Relaxed structures: CaYPd5Ge2

One point defect at a time was put into CaYPd5Ge2: Y-on-Ca antisite; H interstitial. The perfect cell has 36 atoms. Its lattice was held, and the atoms relaxed.

CaYPd5Ge2 (P4/mmm), relaxed in r2SCAN:
{"group": "P4/mmm", "cell": {"a": 4.236, "c": 8.913}, "sites": [["Ca", "1a", 0, 0, 0], ["Ge", "2h", 0.5, 0.5, 0.3626], ["Pd", "1c", 0.5, 0.5, 0], ["Pd", "4i", 0, 0.5, 0.2273], ["Y", "1b", 0, 0, 0.5]]}

CaYPd5Ge2 (P4/mmm), relaxed in PBEsol:
{"group": "P4/mmm", "cell": {"a": 4.193, "c": 8.876}, "sites": [["Ca", "1a", 0, 0, 0], ["Ge", "2h", 0.5, 0.5, 0.3627], ["Pd", "1c", 0.5, 0.5, 0], ["Pd", "4i", 0, 0.5, 0.226], ["Y", "1b", 0, 0, 0.5]]}

A neutral Y-on-Ca antisite in CaYPd5Ge2 (P4/mmm), 36-atom cell, relaxed in r2SCAN:
{"group": "I4/mmm", "cell": {"a": 8.472, "c": 17.826}, "sites": [["Ca", "2b", 0, 0, 0.5], ["Ca", "4c", 0, 0.5, 0], ["Ge", "16m", 0.2497, 0.2497, 0.3183], ["Pd", "8h", 0.2479, 0.2479, 0], ["Pd", "16n", 0, 0.2481, 0.1131], ["Pd", "16n", 0, 0.2506, 0.3867], ["Y", "2a", 0, 0, 0], ["Y", "4d", 0, 0.5, 0.25], ["Y", "4e", 0, 0, 0.2503]]}

A neutral Y-on-Ca antisite in CaYPd5Ge2 (P4/mmm), 36-atom cell, relaxed in PBEsol:
{"group": "I4/mmm", "cell": {"a": 8.385, "c": 17.752}, "sites": [["Ca", "2b", 0, 0, 0.5], ["Ca", "4c", 0, 0.5, 0], ["Ge", "16m", 0.2497, 0.2497, 0.3184], ["Pd", "8h", 0.248, 0.248, 0], ["Pd", "16n", 0, 0.2484, 0.1126], ["Pd", "16n", 0, 0.2506, 0.3873], ["Y", "2a", 0, 0, 0], ["Y", "4d", 0, 0.5, 0.25], ["Y", "4e", 0, 0, 0.2503]]}

A neutral H interstitial in CaYPd5Ge2 (P4/mmm), 36-atom cell, relaxed in r2SCAN:
37
Lattice="0 8.472 0 -8.472 0 0 4.236 4.236 8.9129" pbc="T T T"
H -2.977 1.259 1.046
Pd -4.272 2.077 2.011
Pd -0.05 2.094 2.003
Pd -6.375 4.215 1.997
Pd -2.142 4.186 2.003
Pd -4.269 6.319 1.997
Pd -0.021 6.333 1.997
Pd -6.389 8.439 1.997
Pd -2.159 8.436 2.011
Ge -6.396 2.091 3.189
Ge -6.381 6.327 3.22
Ge -2.145 6.312 3.189
Ge -2.139 2.097 3.302
Y -4.274 4.201 4.432
Y -0.031 4.205 4.426
Y -0.035 8.434 4.432
Y -4.275 8.433 4.457
Ge -2.158 6.322 5.615
Ge 2.086 10.55 5.615
Ge 2.082 6.318 5.667
Ge -2.154 10.554 5.723
Pd 2.085 4.181 6.842
Pd -0.055 6.321 6.842
Pd -2.188 4.223 6.852
Pd -4.259 6.336 6.855
Pd -2.148 8.416 6.872
Pd 2.1 8.449 6.855
Pd -0.013 10.52 6.852
Pd -4.292 10.56 6.872
Pd 2.116 6.352 8.755
Ca -0.095 12.613 8.819
Pd -2.16 6.323 8.896
Ca -0.027 8.435 8.889
Ca 4.218 8.454 8.898
Pd -2.161 10.547 8.873
Pd 2.087 10.548 8.896
Ca 4.199 12.681 8.889

A neutral H interstitial in CaYPd5Ge2 (P4/mmm), 36-atom cell, relaxed in PBEsol:
37
Lattice="0 8.3852 0 -8.3852 0 0 4.1926 4.1926 8.8758" pbc="T T T"
H -2.942 1.251 1.07
Pd -4.24 2.073 1.996
Pd -0.051 2.069 1.976
Pd -2.123 4.142 1.976
Pd -6.314 4.168 1.977
Pd -4.224 6.254 1.976
Pd -0.025 6.264 1.977
Pd -2.12 8.338 1.996
Pd -6.324 8.353 1.976
Ge -6.343 2.067 3.184
Ge -2.126 6.235 3.184
Ge -6.316 6.261 3.201
Ge -2.12 2.072 3.271
Y -4.231 4.159 4.417
Y -0.032 4.161 4.409
Y -4.232 8.345 4.434
Y -0.034 8.347 4.417
Ge -2.134 6.256 5.598
Ge 2.061 6.254 5.635
Ge 2.064 10.444 5.598
Ge -2.133 10.445 5.683
Pd 2.063 4.144 6.827
Pd -2.157 4.176 6.835
Pd -4.217 6.266 6.835
Pd -0.049 6.256 6.827
Pd 2.073 8.361 6.835
Pd -0.017 10.421 6.835
Pd -2.127 8.334 6.85
Pd -4.244 10.451 6.85
Pd 2.098 6.291 8.731
Ca -0.031 8.352 8.847
Pd -2.137 10.441 8.839
Ca -0.085 12.492 8.793
Ca 4.159 12.547 8.847
Pd -2.137 6.258 8.854
Ca 4.176 8.368 8.856
Pd 2.066 10.441 8.854
